Relaxed structures: CoCu

In CoCu, a fraction x of the Co atoms was replaced by Pt. Every composition used one cell of 12 atoms with 6 of these sites, and the atoms and the lattice relaxed.

CoCu (P63/mmc), spin-polarized, relaxed in SOGGA (VASP):
{"group": "P6_3/mmc", "cell": {"a": 2.452, "c": 8.285}, "sites": [["Co", "2c", "1/3", "2/3", 0.25], ["Cu", "2a", 0, 0, 0]]}

CoCu (P63/mmc), spin-polarized, relaxed in HSE06 (our DFT code):
{"group": "P6_3/mmc", "cell": {"a": 2.495, "c": 8.725}, "sites": [["Co", "2c", "1/3", "2/3", 0.25], ["Cu", "2a", 0, 0, 0]]}

CoCu (P63/mmc), spin-polarized, relaxed in HSE12 (our DFT code):
{"group": "P6_3/mmc", "cell": {"a": 2.498, "c": 8.767}, "sites": [["Co", "2d", "1/3", "2/3", 0.75], ["Cu", "2a", 0, 0, 0]]}

Co5PtCu6 (P-62m), spin-polarized, relaxed in r2SCAN (our DFT code):
{"group": "P-62m", "cell": {"a": 4.362, "c": 8.557}, "sites": [["Co", "2c", "1/3", "2/3", 0], ["Co", "3g", 0, 0.3341, 0.5], ["Cu", "6i", 0, 0.6645, 0.2554], ["Pt", "1a", 0, 0, 0]]}

Co5PtCu6 (P-62m), spin-polarized, relaxed in HSE06 (our DFT code) (doubtful):
{"group": "P-62m", "cell": {"a": 4.406, "c": 8.81}, "sites": [["Co", "2c", "1/3", "2/3", 0], ["Co", "3g", 0, 0.3365, 0.5], ["Cu", "6i", 0, 0.6682, 0.2559], ["Pt", "1a", 0, 0, 0]]}

CoPt2Cu3 (Cmcm), spin-polarized, relaxed in SOGGA (VASP):
{"group": "Cmcm", "cell": {"a": 7.838, "b": 4.528, "c": 8.453}, "sites": [["Co", "4c", 0, 0.3327, 0.75], ["Cu", "4a", 0, 0, 0], ["Cu", "8e", 0.1615, 0.5, 0], ["Pt", "8g", 0.1671, 0.1653, 0.25]]}

CoPt2Cu3 (Cmcm), spin-polarized, relaxed in r2SCAN (our DFT code) (doubtful):
{"group": "Cmcm", "cell": {"a": 7.924, "b": 4.584, "c": 8.585}, "sites": [["Co", "4c", 0, 0.331, 0.75], ["Cu", "4a", 0, 0, 0], ["Cu", "8e", 0.1629, 0.5, 0], ["Pt", "8g", 0.1668, 0.1671, 0.25]]}

CoPt2Cu3 (Cmcm), spin-polarized, relaxed in HSE06 (our DFT code) (doubtful):
{"group": "Cmcm", "cell": {"a": 8.004, "b": 4.621, "c": 8.719}, "sites": [["Co", "4c", 0, 0.332, 0.75], ["Cu", "4a", 0, 0, 0], ["Cu", "8e", 0.1678, 0.5, 0], ["Pt", "8g", 0.167, 0.1691, 0.25]]}

CoPt2Cu3 (Cmcm), spin-polarized, relaxed in HSE12 (our DFT code) (doubtful):
{"group": "Cmcm", "cell": {"a": 8.036, "b": 4.624, "c": 8.716}, "sites": [["Co", "4c", 0, 0.167, 0.75], ["Cu", "4b", 0, 0.5, 0], ["Cu", "8e", 0.1688, 0, 0], ["Pt", "8g", 0.1665, 0.3318, 0.25]]}

CoPt5Cu6 (P-62m), spin-polarized, relaxed in r2SCAN (our DFT code) (doubtful):
{"group": "P-62m", "cell": {"a": 4.649, "c": 8.555}, "sites": [["Co", "1b", 0, 0, 0.5], ["Cu", "6i", 0, 0.3287, 0.2532], ["Pt", "2d", "1/3", "2/3", 0.5], ["Pt", "3f", 0, 0.6659, 0]]}

CoPt5Cu6 (P-62m), spin-polarized, relaxed in HSE06 (our DFT code) (doubtful):
{"group": "P-62m", "cell": {"a": 4.651, "c": 8.7}, "sites": [["Co", "1b", 0, 0, 0.5], ["Cu", "6i", 0, 0.3342, 0.2514], ["Pt", "2d", "1/3", "2/3", 0.5], ["Pt", "3f", 0, 0.6664, 0]]}

PtCu (P63/mmc), relaxed in PBEsol (our DFT code):
{"group": "P6_3/mmc", "cell": {"a": 2.696, "c": 8.528}, "sites": [["Cu", "2a", 0, 0, 0], ["Pt", "2c", "1/3", "2/3", 0.25]]}

PtCu (P63/mmc), relaxed in SOGGA (VASP):
{"group": "P6_3/mmc", "cell": {"a": 2.684, "c": 8.511}, "sites": [["Cu", "2a", 0, 0, 0], ["Pt", "2d", "1/3", "2/3", 0.75]]}

PtCu (P63/mmc), relaxed in r2SCAN (our DFT code):
{"group": "P6_3/mmc", "cell": {"a": 2.714, "c": 8.554}, "sites": [["Cu", "2a", 0, 0, 0], ["Pt", "2c", "1/3", "2/3", 0.25]]}

PtCu (P63/mmc), relaxed in HSE06 (our DFT code):
{"group": "P6_3/mmc", "cell": {"a": 2.707, "c": 8.665}, "sites": [["Cu", "2a", 0, 0, 0], ["Pt", "2d", "1/3", "2/3", 0.75]]}

PtCu (P63/mmc), relaxed in HSE12 (our DFT code):
{"group": "P6_3/mmc", "cell": {"a": 2.705, "c": 8.667}, "sites": [["Cu", "2a", 0, 0, 0], ["Pt", "2c", "1/3", "2/3", 0.25]]}
